RbKP6 (P4/nbm)

RbKP6 was modelled from KN3 (I4/mcm) by replacing 50% of the K by Rb in an ordered pattern, then replacing N by P, then rearranging the Rb and K atoms into a pattern of space group P4/nbm.

Method
HSE06: hybrid DFT (VASP), gave the structure
G0W0@r2SCAN: many-body GW (VASP), at the HSE06 geometry
r2SCAN: meta-GGA DFT (VASP), relaxed for itself

Computing times, on virtual CPUs of a shared AMD EPYC server
Method | k-points | One run
HSE06 (VASP) | 2×2×2 | not given
r2SCAN (VASP) | 4×4×3 | not given
MGGAC (VASP) | 4×4×3 | not given
B3LYP (Quantum ESPRESSO) | 2×2×2 | 3.3 min on 16 CPUs
G0W0@r2SCAN (VASP) | 2×2×2 | not given
evGW@r2SCAN (VASP) | 2×2×1 | not given
One run is the wall time to compute the 16-atom cell from scratch, at fixed geometry with those k-points, plus any analysis of its bands, orbitals and charges, which differs between methods. Semilocal runs correct the energies, forces and stresses of HSE06 (VASP) for a coarse k-mesh, and a single run's time leaves them out.

The G0W0@r2SCAN gap is rough, as its basis and k-mesh aren't fully converged. The formation energy's elemental references include orthorhombic P. The HSE06 k-mesh is coarse, which can put its gap about 0.05 eV off.

Structure
The crystal is tetragonal (P4/nbm). Its primitive cell in extended XYZ format, in Å:
16
Lattice="-7.7772 0 0 0 -7.7772 0 0 0 8.8873" pbc="T T T"
P 0 -3.889 8.793
P -3.889 0 4.538
P -3.889 0 8.793
P 0 -3.889 4.538
P -2.519 -6.408 8.79
P -6.408 -2.519 4.541
P -5.258 -6.408 4.541
P -1.369 -2.519 8.79
P -6.408 -5.258 8.79
P -2.519 -1.369 4.541
P -1.369 -5.258 4.541
P -5.258 -1.369 8.79
Rb 0 0 2.222
Rb -3.889 -3.889 2.222
K -3.889 -3.889 6.665
K 0 0 6.665

Properties
Property | HSE06 | G0W0@r2SCAN | r2SCAN
Band gap (eV) | 1.91 | 2.77 | 1.51
Formation energy (eV/atom) | 0.116 | n/a | 0.009
Volume per atom (Å³) | 33.60 | n/a | 32.45

In HSE06 the valence edge is mainly P p; the conduction edge is mainly P p. evGW@r2SCAN tends to overestimate gaps. The self-consistent evGW@r2SCAN in the program VASP gives a band gap of 3.08 eV.

Stability
At 0 K, the machine-learned potential PET-MAD-S 1.6 finds no imaginary vibration at the zone centre. In HSE06 it is unstable against its elements.